Relaxed structures: ZrPt8

In ZrPt8, a fraction x of the Pt atoms was replaced by Ni. Every composition used one cell of 9 atoms with 8 of these sites, and the atoms and the lattice relaxed.

ZrNiPt7 (Fmm2), spin-polarized, relaxed in PBEsol (Quantum ESPRESSO):
{"group": "Fmm2", "cell": {"a": 3.897, "b": 11.805, "c": 11.684}, "sites": [["Ni", "4a", 0, 0, 0.3318], ["Pt", "4a", 0, 0, 0.6697], ["Pt", "8c", 0, 0.1625, 0.8341], ["Pt", "8c", 0, 0.1632, 0.4977], ["Pt", "8c", 0, 0.1651, 0.1681], ["Zr", "4a", 0, 0, 0.9986]]}

ZrNi5Pt3 (Imm2), spin-polarized, relaxed in PBEsol (Quantum ESPRESSO):
{"group": "Imm2", "cell": {"a": 3.69, "b": 8.015, "c": 7.929}, "sites": [["Ni", "2a", 0, 0, 0.6616], ["Ni", "4d", 0, 0.3276, 0.6667], ["Ni", "4d", 0, 0.3394, 0.0025], ["Pt", "2a", 0, 0, 0.3393], ["Pt", "4d", 0, 0.3287, 0.3281], ["Zr", "2a", 0, 0, 0.0046]]}

ZrNi6Pt2 (Immm), relaxed in PBEsol (Quantum ESPRESSO):
{"group": "Immm", "cell": {"a": 3.567, "b": 7.808, "c": 8.045}, "sites": [["Ni", "4g", 0, 0.3338, 0], ["Ni", "8l", 0, 0.3258, 0.3308], ["Pt", "4i", 0, 0, 0.3319], ["Zr", "2a", 0, 0, 0]]}

ZrNi8 (I4/mmm), spin-polarized, relaxed in r2SCAN (VASP):
{"group": "I4/mmm", "cell": {"a": 7.613, "c": 3.591}, "sites": [["Ni", "8h", 0.1746, 0.1746, 0.5], ["Ni", "8i", 0, 0.3405, 0], ["Zr", "2a", 0, 0, 0]]}

ZrNi8 (I4/mmm), spin-polarized, relaxed in PBEsol (Quantum ESPRESSO):
{"group": "I4/mmm", "cell": {"a": 7.565, "c": 3.574}, "sites": [["Ni", "8h", 0.1744, 0.1744, 0.5], ["Ni", "8i", 0, 0.34, 0], ["Zr", "2a", 0, 0, 0]]}
